Relaxed structures: MgCdS2

One point defect at a time was put into MgCdS2: S vacancy (next to 4 Mg); Cd vacancy (site 1 of 2); Mg interstitial. The perfect cell has 32 atoms. Its lattice was held, and the atoms relaxed.

MgCdS2 (R3m), relaxed in r2SCAN:
{"group": "R3m", "cell": {"a": 4.081, "c": 39.997}, "sites": [["Cd", "3a", 0, 0, 0.0019], ["Cd", "3a", 0, 0, 0.2489], ["Mg", "3a", 0, 0, 0.4983], ["Mg", "3a", 0, 0, 0.7511], ["S", "3a", 0, 0, 0.0656], ["S", "3a", 0, 0, 0.3124], ["S", "3a", 0, 0, 0.5594], ["S", "3a", 0, 0, 0.8124]]}

MgCdS2 (R3m), relaxed in PBEsol:
{"group": "R3m", "cell": {"a": 4.062, "c": 39.695}, "sites": [["Cd", "3a", 0, 0, 0.0016], ["Cd", "3a", 0, 0, 0.2491], ["Mg", "3a", 0, 0, 0.4985], ["Mg", "3a", 0, 0, 0.7508], ["S", "3a", 0, 0, 0.0651], ["S", "3a", 0, 0, 0.3125], ["S", "3a", 0, 0, 0.56], ["S", "3a", 0, 0, 0.8125]]}

A neutral S vacancy (next to 4 Mg) in MgCdS2 (R3m), 32-atom cell, relaxed in r2SCAN:
{"group": "R3m", "cell": {"a": 8.161, "c": 39.997}, "sites": [["Cd", "3a", 0, 0, 0.2523], ["Cd", "3a", 0, 0, 0.4981], ["Cd", "9b", 0.0003, 0.5002, 0.2511], ["Cd", "9b", 0.0004, 0.5002, 0.4974], ["Mg", "3a", 0, 0, 0.0019], ["Mg", "3a", 0, 0, 0.7425], ["Mg", "9b", 0.0008, 0.5004, 0.749], ["Mg", "9b", 0.1727, 0.3455, 0.3367], ["S", "3a", 0, 0, 0.1881], ["S", "3a", 0, 0, 0.4344], ["S", "3a", 0, 0, 0.9407], ["S", "9b", 0.0047, 0.5023, 0.4335], ["S", "9b", 0.1668, 0.3336, 0.021], ["S", "9b", 0.1668, 0.3337, 0.521], ["S", "9b", 0.1681, 0.3361, 0.2752]]}

A neutral S vacancy (next to 4 Mg) in MgCdS2 (R3m), 32-atom cell, relaxed in PBEsol:
{"group": "R3m", "cell": {"a": 8.123, "c": 39.695}, "sites": [["Cd", "3a", 0, 0, 0.2522], ["Cd", "3a", 0, 0, 0.4984], ["Cd", "9b", 0.0004, 0.5002, 0.4978], ["Cd", "9b", 0.0005, 0.5002, 0.251], ["Mg", "3a", 0, 0, 0.0017], ["Mg", "3a", 0, 0, 0.7426], ["Mg", "9b", 0.0009, 0.5004, 0.7493], ["Mg", "9b", 0.1738, 0.3477, 0.3366], ["S", "3a", 0, 0, 0.188], ["S", "3a", 0, 0, 0.4348], ["S", "3a", 0, 0, 0.94], ["S", "9b", 0.0053, 0.5027, 0.4339], ["S", "9b", 0.1668, 0.3336, 0.5209], ["S", "9b", 0.167, 0.334, 0.0208], ["S", "9b", 0.1681, 0.3361, 0.2747]]}

A neutral Cd vacancy (site 1 of 2) in MgCdS2 (R3m), 32-atom cell, spin-polarized, relaxed in r2SCAN:
{"group": "R3m", "cell": {"a": 8.161, "c": 39.997}, "sites": [["Cd", "3a", 0, 0, 0.7513], ["Cd", "9b", 0.1667, 0.3333, 0.0837], ["Cd", "9b", 0.1676, 0.3353, 0.3307], ["Mg", "3a", 0, 0, 0.249], ["Mg", "3a", 0, 0, 0.5025], ["Mg", "9b", 0.0001, 0.5001, 0.502], ["Mg", "9b", 0.1689, 0.3377, 0.5831], ["S", "3a", 0, 0, 0.1875], ["S", "3a", 0, 0, 0.4408], ["S", "3a", 0, 0, 0.6877], ["S", "3a", 0, 0, 0.9353], ["S", "9b", 0.1669, 0.3337, 0.2675], ["S", "9b", 0.167, 0.3341, 0.5212], ["S", "9b", 0.1671, 0.3342, 0.7739], ["S", "9b", 0.1693, 0.3386, 0.0206]]}

A neutral Cd vacancy (site 1 of 2) in MgCdS2 (R3m), 32-atom cell, spin-polarized, relaxed in PBEsol (doubtful):
{"group": "R3m", "cell": {"a": 8.123, "c": 39.695}, "sites": [["Cd", "3a", 0, 0, 0.7509], ["Cd", "9b", 0.001, 0.5005, 0.7489], ["Cd", "9b", 0.0062, 0.5031, 0.9993], ["Mg", "3a", 0, 0, 0.2499], ["Mg", "3a", 0, 0, 0.5016], ["Mg", "9b", 0.1667, 0.3334, 0.8354], ["Mg", "9b", 0.1676, 0.3352, 0.5837], ["S", "3a", 0, 0, 0.1879], ["S", "3a", 0, 0, 0.4392], ["S", "3a", 0, 0, 0.6875], ["S", "3a", 0, 0, 0.934], ["S", "9b", 0.0006, 0.5003, 0.1877], ["S", "9b", 0.0114, 0.5057, 0.6864], ["S", "9b", 0.1667, 0.3334, 0.2689], ["S", "9b", 0.1674, 0.3348, 0.7733]]}

A neutral Mg interstitial in MgCdS2 (R3m), 32-atom cell, relaxed in r2SCAN:
33
Lattice="-4.0806 7.0678 0 -4.0806 -7.0678 0 0 4.7119 13.3325" pbc="T T T"
Cd -2.106 3.586 0.013
S -6.18 0.945 0.74
Cd -6.138 3.388 0.905
S -4.199 -2.3 1.035
S -2.207 1.28 0.958
S -4.03 4.721 1.169
Cd -6.202 1.108 3.286
Cd -2.119 1.239 3.468
Cd -4.149 -2.319 3.563
Cd -4.123 4.724 3.671
S -4.088 -4.722 4.276
S -4.231 2.315 4.311
S -6.166 -1.117 4.351
S -2.107 -1.113 4.4
Mg -6.172 -1.049 6.723
Mg -4.181 2.404 6.729
Mg -0.014 2.399 6.718
Mg -2.106 -1.086 6.836
S -2.099 3.634 7.234
S -4.177 0.083 7.476
S -6.175 3.604 7.523
S -4.1 7.133 7.491
Mg -2.082 3.794 9.608
Mg -4.191 0.16 9.906
Mg -4.096 7.185 9.935
Mg -6.166 3.687 9.968
S -2.097 1.316 10.175
S -4.122 -2.173 10.576
S -4.119 4.846 10.723
S -6.189 1.338 10.798
Cd -2.075 2.855 12.182
Cd -0.289 4.692 13.235
Mg -4.003 4.697 13.272

A neutral Mg interstitial in MgCdS2 (R3m), 32-atom cell, relaxed in PBEsol:
33
Lattice="-4.0617 7.0351 0 -4.0617 -7.0351 0 0 4.6901 13.2317" pbc="T T T"
Cd -2.092 3.551 0.052
S -6.159 0.934 0.732
Cd -6.126 3.362 0.847
S -4.18 -2.307 1.044
S -2.179 1.252 0.965
S -4.031 4.689 1.134
Cd -6.168 1.125 3.253
Cd -2.103 1.218 3.459
Cd -4.126 -2.32 3.55
Cd -4.109 4.697 3.622
S -4.068 -4.709 4.24
S -6.143 -1.107 4.268
S -4.203 2.304 4.263
S -2.093 -1.12 4.368
Mg -6.144 -1.031 6.636
Mg -4.163 2.389 6.682
Mg -0.011 2.382 6.677
Mg -2.092 -1.085 6.803
S -2.088 3.629 7.132
S -4.162 0.074 7.428
S -4.074 7.095 7.443
S -6.147 3.582 7.487
Mg -2.075 3.819 9.5
Mg -4.173 0.172 9.857
Mg -6.139 3.675 9.925
Mg -4.068 7.17 9.882
S -2.083 1.348 10.029
S -4.115 -2.16 10.54
S -4.092 4.835 10.657
S -6.156 1.339 10.76
Cd -2.086 2.85 12.057
Mg -3.985 4.659 13.193
Cd -0.281 4.657 13.158
